Computed properties of Ag2ZrWO6 (R-3)

Ag2ZrWO6 was derived from Li2ZrWO6 (R3; itself made from LiTaO3 by substitution) by replacing Li by Ag.

The geometry is from PBEsol (VASP, 520 eV cutoff) under symmetry constraints. Single-point runs followed with the hybrid HSE06@PBE (GPAW). Values from the machine-learned potential PET-MAD-S 1.6 follow a separate relaxation.

Computing times, on virtual CPUs of a shared server
Method | k-points | One run
PBEsol (VASP) | 6×6×6 | not given
r2SCAN (GPAW) | 6×6×6 | 5.8 min on 8 CPUs
HSE06@PBE (GPAW) | 3×3×3 | 1.7 min on 4 CPUs
PET-MAD-S 1.6 | n/a | under 1 s on 1 CPU
One run is the wall time to compute the 10-atom cell from scratch, at fixed geometry with those k-points, plus any analysis of its bands, orbitals and charges, which differs between methods.

The HSE06@PBE k-mesh misses a band edge, which was reached by a step of 0.16 eV along the PBEsol bands. Spin-orbit coupling is left out of the properties listed below, though the crystal holds W. In PBEsol, the valence edge lies off the points of symmetry and was only roughly located, which at times puts the hole mass 10% or more off.

{"space_group": "R-3 (No. 148, hexagonal axes)", "abc_angstrom": [5.498, 5.498, 13.978], "angles": [90, 90, 120], "sites": [["Ag", "6c", 0, 0, 0.2468], ["O", "18f", 0.2368, 0.3185, 0.0799], ["Zr", "3b", 0, 0, 0.5], ["W", "3a", 0, 0, 0]]}

Zr has 6 O at 2.10 Å; Ag has 3 O at 2.33 Å; W has 6 O at 1.93 Å.

At 0 K, PET-MAD-S 1.6 finds no imaginary vibration in a supercell of 80 atoms.

Property | Method and value
Band gap (eV) | PBEsol gives 1.33, HSE06@PBE gives 3.24
Formation energy (eV/atom) | PBEsol gives −1.915
Volume per atom (Å³) | PBEsol gives 12.20, PET-MAD-S 1.6 gives 12.32
Bulk modulus (GPa) | PET-MAD-S 1.6 gives 168
Harmonic-mean electron mass (m_e) | PBEsol gives 0.483
Harmonic-mean hole mass (m_e) | PBEsol gives 1.74

In PBEsol the gap is indirect; the valence edge is mainly Ag d and O p; the conduction edge is mainly W d and Zr d.